Computed properties of In4AlPSb4 (R3m)

In4AlPSb4 was modelled from Ga4AlAsSb4 (R3m; itself made from GaSb by substitution) by replacing As by P, then replacing Ga by In.

Structure relaxed by r2SCAN in our DFT code. Relaxed separately: PBEsol (our DFT code), the machine-learned potential PET-MAD-S 1.6 and the hybrid HISS (our DFT code).

Computing times, on virtual CPUs of a shared AMD EPYC server
Method | k-points | One run
r2SCAN (our DFT code) | 8×8×8 | 3.7 min on 1 CPU
PBEsol (our DFT code) | 8×8×8 | 2.2 min on 1 CPU
mBEEF (VASP) | 8×8×8 | not given
r2SCAN+SOC (our DFT code) | 8×8×8 | 3.4 min on 4 CPUs
HSE06 (our DFT code) | 8×8×8 | 2.8 min on 16 CPUs
HISS (our DFT code) | 8×8×8 | 97 s on 16 CPUs
PET-MAD-S 1.6 | n/a | under 1 s on 1 CPU
One run is the wall time to compute the 10-atom cell from scratch, at fixed geometry with those k-points, plus any analysis of its bands, orbitals and charges, which differs between methods.

The formation energy's elemental references include orthorhombic P. HISS is a doubly range-separated hybrid on PBE, with exact exchange only at middle range. The density of states is a broadened average over interpolated bands, and can be 20% or more from the value at the Fermi level itself.

data_In4AlPSb4
_symmetry_space_group_name_H-M 'R3m'
_symmetry_Int_Tables_number 160
_cell_length_a 4.49
_cell_length_b 4.49
_cell_length_c 55.09
_cell_angle_alpha 90
_cell_angle_beta 90
_cell_angle_gamma 120
loop_
_atom_site_label
_atom_site_fract_x
_atom_site_fract_y
_atom_site_fract_z
Al1 0 0 0.4022
In1 0 0 0.0017
In2 0 0 0.8023
In3 0 0 0.1951
In4 0 0 0.5984
P1 0 0 0.1486
Sb1 0 0 0.3538
Sb2 0 0 0.7505
Sb3 0 0 0.5472
Sb4 0 0 0.9505

At 0 K, r2SCAN finds no imaginary vibration at the zone centre.

Property | r2SCAN | PBEsol | PET-MAD-S 1.6 | HISS
Formation energy (eV/atom) | −0.236 | −0.076 | −0.233 | n/a
Volume per atom (Å³) | 32.06 | 31.57 | 31.88 | 31.34
Bulk modulus (GPa) | n/a | n/a | 48 | n/a
Density of states at E_F (states/eV per atom) | 0.03 | 0.04 | n/a | n/a
Highest phonon at Γ (cm⁻¹) | 316 | 311 | 312 | n/a

It has no band gap in r2SCAN, and the states at the Fermi level are mainly Sb p.